Relaxed structures: SiO2

In SiO2, every Si atom was replaced by C, Ti, Ge or Sn. Each began in the structure of SiO2, and the atoms and the lattice relaxed within its symmetry.

TiO2 (C2/c), relaxed in PBE (GPAW):
{"group": "C2/c", "cell": {"a": 10.295, "b": 5.944, "c": 10.295, "beta": 109.46}, "sites": [["O", "4d", 0.25, 0.25, 0.5], ["O", "4e", 0, 0.2518, 0.25], ["O", "8f", 0.2485, 0.0033, 0.7506], ["Ti", "8f", 0.1875, 0.2488, 0.3125]]}

SnO2 (C2/c), unstable to distortion according to a learned potential, relaxed in PBE (GPAW):
{"group": "C2/c", "cell": {"a": 10.012, "b": 5.585, "c": 7.411, "beta": 103.18}, "sites": [["O", "4c", 0.25, 0.25, 0], ["O", "4e", 0, 0.1647, 0.25], ["O", "8f", 0.1859, 0.1843, 0.6275], ["Sn", "8f", 0.1827, 0.034, 0.3553]]}
